Relaxed structures: CaZrP2

Films of CaZrP2 with (11-20) faces were cut to different thicknesses. Each has the bulk's composition, and bare surfaces. Indices refer to the conventional cell of the ordered crystal (R3m). The in-plane lattice was held at the bulk's, and all atoms relaxed.

CaZrP2 (R3m), relaxed in PBEsol:
{"group": "R3m", "cell": {"a": 3.779, "c": 20.208}, "sites": [["Ca", "3a", 0, 0, 0.0001], ["P", "3a", 0, 0, 0.5774], ["P", "3a", 0, 0, 0.7625], ["Zr", "3a", 0, 0, 0.1718]]}

The (11-20) surface of CaZrP2 (R3m), 3.8 Å film, relaxed in r2SCAN:
8
Lattice="7.1562 -0.01 0 -2.0474 6.3207 0 0 0 14.8896" pbc="T T F"
P -0.106 6.127 6.302
P 3.69 4.309 6.421
Ca -0.984 3.207 6.544
Zr 2.787 2.07 7.223
Zr 1.763 5.23 7.667
Ca 0.04 0.047 8.345
P 4.714 1.148 8.468
P 0.918 2.967 8.587

The (11-20) surface of CaZrP2 (R3m), 3.8 Å film, relaxed in PBEsol:
8
Lattice="7.0806 0 0 -2.0171 6.2272 0 0 0 14.8896" pbc="T T F"
P -0.102 6.01 6.303
P 3.676 4.303 6.477
Ca -0.967 3.131 6.551
Zr 2.744 2.052 7.17
Zr 1.735 5.165 7.719
Ca 0.042 0.017 8.338
P 4.685 1.189 8.412
P 0.906 2.896 8.586

The (11-20) surface of CaZrP2 (R3m), 5.7 Å film, relaxed in r2SCAN:
12
Lattice="7.1562 -0.01 0 -2.0474 6.3207 0 0 0 16.7792" pbc="T T F"
Ca -1.026 3.394 6.383
P 3.533 4.392 6.422
P 0.124 5.942 6.393
Zr 2.791 2.037 6.752
P 4.693 1.476 8.39
P 0.939 2.663 8.39
Zr 1.733 5.231 8.39
Ca 5.107 6.23 8.39
Zr 2.791 2.037 10.027
Ca -1.026 3.394 10.396
P 3.533 4.392 10.357
P 0.124 5.942 10.386

The (11-20) surface of CaZrP2 (R3m), 5.7 Å film, relaxed in PBEsol:
12
Lattice="7.0806 0 0 -2.0171 6.2272 0 0 0 16.7792" pbc="T T F"
Ca -1.006 3.309 6.409
P 0.131 5.844 6.397
P 3.511 4.365 6.478
Zr 2.751 2.016 6.766
P 4.657 1.495 8.39
P 0.913 2.624 8.39
Zr 1.722 5.163 8.39
Ca 5.069 6.136 8.39
Zr 2.751 2.016 10.013
P 3.511 4.365 10.302
Ca -1.006 3.309 10.37
P 0.131 5.844 10.383

The (11-20) surface of CaZrP2 (R3m), 7.6 Å film, relaxed in r2SCAN:
16
Lattice="7.1562 -0.01 0 -2.0474 6.3207 0 0 0 18.6688" pbc="T T F"
P 0.083 5.985 6.339
P 3.555 4.399 6.422
Ca -1.013 3.338 6.495
Zr 2.802 2.044 6.902
Zr 1.766 5.222 8.131
Ca 5.08 6.294 8.202
P 4.665 1.454 8.428
P 0.992 2.679 8.476
P 3.641 4.614 10.241
P -0.032 5.84 10.193
Zr 2.789 2.062 10.538
Ca 6.104 3.133 10.467
Zr 1.778 5.204 11.767
Ca 0.011 0.178 12.174
P 4.578 1.239 12.247
P 1.107 2.824 12.33

The (11-20) surface of CaZrP2 (R3m), 7.6 Å film, relaxed in PBEsol:
16
Lattice="7.0806 0 0 -2.0171 6.2272 0 0 0 18.6688" pbc="T T F"
P 0.085 5.89 6.368
Ca -0.986 3.263 6.531
P 3.542 4.363 6.482
Zr 2.769 2.022 6.912
Zr 1.745 5.152 8.182
Ca 5.033 6.21 8.215
P 4.616 1.456 8.453
P 0.978 2.633 8.499
P 3.608 4.569 10.216
P -0.03 5.747 10.17
Zr 2.754 2.039 10.487
Ca 6.042 3.096 10.454
Zr 1.761 5.136 11.757
Ca 0.023 0.149 12.138
P 4.55 1.249 12.187
P 1.094 2.776 12.301

The (11-20) surface of CaZrP2 (R3m), 9.4 Å film, relaxed in r2SCAN:
20
Lattice="7.1562 -0.01 0 -2.0474 6.3207 0 0 0 20.5584" pbc="T T F"
P 0.107 5.98 6.329
Ca -0.992 3.378 6.369
P 3.565 4.399 6.414
Zr 2.815 2.04 6.807
Zr 1.763 5.218 8.254
Ca 5.106 6.257 8.259
P 4.652 1.465 8.406
P 0.982 2.662 8.393
Zr 2.767 2.066 10.279
Ca 6.069 3.198 10.279
P 3.524 4.664 10.279
P 0.045 5.807 10.279
P 4.652 1.465 12.153
P 0.982 2.662 12.166
Zr 1.763 5.218 12.304
Ca 5.106 6.257 12.299
Zr 2.815 2.04 13.752
P 3.565 4.399 14.145
Ca -0.992 3.378 14.189
P 0.107 5.98 14.23

The (11-20) surface of CaZrP2 (R3m), 9.4 Å film, relaxed in PBEsol:
20
Lattice="7.0806 0 0 -2.0171 6.2272 0 0 0 20.5584" pbc="T T F"
Ca -0.969 3.29 6.427
P 0.113 5.883 6.362
P 3.55 4.363 6.49
Zr 2.78 2.018 6.845
Zr 1.74 5.15 8.299
Ca 5.066 6.172 8.285
P 4.617 1.463 8.434
P 0.963 2.624 8.427
Zr 2.737 2.042 10.279
Ca 6.009 3.159 10.279
P 3.494 4.625 10.279
P 0.037 5.723 10.279
P 4.617 1.463 12.124
P 0.963 2.624 12.131
Zr 1.74 5.15 12.26
Ca 5.066 6.172 12.273
Zr 2.78 2.018 13.714
Ca -0.969 3.29 14.131
P 3.55 4.363 14.068
P 0.113 5.883 14.197
